Relaxed structures: PdSe2

In PdSe2, every Pd atom was replaced by Mo or Pt. Each began in the structure of PdSe2, and the atoms and the lattice relaxed within its symmetry.

PdSe2 (Pnnm), relaxed in MS0 (VASP):
{"group": "Pnnm", "cell": {"a": 5.066, "b": 6.153, "c": 3.933}, "sites": [["Pd", "2a", 0, 0, 0], ["Se", "4g", 0.1954, 0.3849, 0]]}

MoSe2 (Pnnm), unstable to distortion according to a learned potential, relaxed in r2SCAN (our DFT code):
{"group": "Pnnm", "cell": {"a": 5.551, "b": 6.327, "c": 3.312}, "sites": [["Mo", "2a", 0, 0, 0], ["Se", "4g", 0.1962, 0.3574, 0]]}

MoSe2 (Pnnm), unstable to distortion according to a learned potential, relaxed in PBEsol (our DFT code):
{"group": "Pnnm", "cell": {"a": 5.513, "b": 6.283, "c": 3.234}, "sites": [["Mo", "2a", 0, 0, 0], ["Se", "4g", 0.1905, 0.3583, 0]]}

MoSe2 (Pnnm), unstable to distortion according to a learned potential, relaxed in MS0 (VASP):
{"group": "Pnnm", "cell": {"a": 5.514, "b": 6.31, "c": 3.27}, "sites": [["Mo", "2a", 0, 0, 0], ["Se", "4g", 0.1903, 0.36, 0]]}

PtSe2 (Pnnm), relaxed in MS0 (VASP):
{"group": "Pnnm", "cell": {"a": 5.504, "b": 5.818, "c": 3.853}, "sites": [["Pt", "2a", 0, 0, 0], ["Se", "4g", 0.2409, 0.374, 0]]}
